Tetragonal Hf5Ni from first principles

This crystal was modelled from Ti5Pd (P4/mmm) by replacing Ti by Hf, then replacing Pd by Ni.

How was it computed?
Structure relaxed by r2SCAN in our DFT code. Also run on that structure: all-electron PBEsol+SOC (FLEUR). Relaxed separately: the hybrid HSE06 (our DFT code) and PBEsol (our DFT code).

Computing times, on virtual CPUs of a shared AMD EPYC server
Method | k-points | One run
r2SCAN (our DFT code) | 13×13×3 | 53 s on 1 CPU
PBEsol (our DFT code) | 13×13×3 | 41 s on 1 CPU
PBEsol+SOC (FLEUR) | 13×13×3 | not given
r2SCAN (our DFT code, second run) | 13×13×3 | 36 s on 1 CPU
HSE06 (our DFT code) | 11×11×3 | 38 s on 8 CPUs
PBEsol+DMFT (w2dynamics) | 12×12×4 | not given
One run is the wall time to compute the 6-atom cell from scratch, at fixed geometry with those k-points, plus any analysis of its bands, orbitals and charges, which differs between methods. DMFT's k-points and times are for primitive cells, which can have fewer atoms, and one run covers its bands and all the iterations of its loop.

The properties listed below are for a state with no moment on Ni. HSE06 tends to make a metal's bands too wide and its moments too large, so a GGA is often nearer to measurement. The density of states is a broadened average over interpolated bands, and can be 20% or more from the value at the Fermi level itself.

Where are the atoms?
data_Hf5Ni
_symmetry_space_group_name_H-M 'P4/mmm'
_symmetry_Int_Tables_number 123
_cell_length_a 3.156
_cell_length_b 3.156
_cell_length_c 12.087
_cell_angle_alpha 90
_cell_angle_beta 90
_cell_angle_gamma 90
loop_
_atom_site_label
_atom_site_fract_x
_atom_site_fract_y
_atom_site_fract_z
Hf1 0 0 0
Hf2 0 0 0.3667
Hf3 0.5 0.5 0.1877
Ni1 0.5 0.5 0.5

What does the calculation predict?
Formation energy (eV/atom): r2SCAN gives −0.101, HSE06 gives −0.068, PBEsol gives −0.128
Volume per atom (Å³): r2SCAN gives 20.07, HSE06 gives 20.43, PBEsol gives 19.43
Bulk modulus (GPa): PBEsol gives 122
Density of states at E_F (states/eV per atom): r2SCAN gives 0.96, HSE06 gives 0.75, PBEsol gives 0.99, PBEsol+SOC gives 1.05
Shear modulus (GPa): PBEsol gives 53
Debye temperature from elasticity (K): PBEsol gives 245

It has no band gap in r2SCAN, and the states at the Fermi level are mainly Hf d. It has none in HSE06 either. Dynamical mean-field theory (PBEsol+DMFT in w2dynamics; U = 8.5 eV and J = 0.93 eV on Ni d) describes the paramagnet at 600 K. Such results depend on U and J. The paramagnet is a Fermi liquid. It has a mass enhancement of 1.1 and no large unscreened d moment.

What is known of its stability?
At 0 K, r2SCAN finds no imaginary vibration at the zone centre, though the machine-learned potential MACE-MPA-0 finds it unstable, with imaginary vibration in a supercell of 24 atoms (down to 63i cm⁻¹).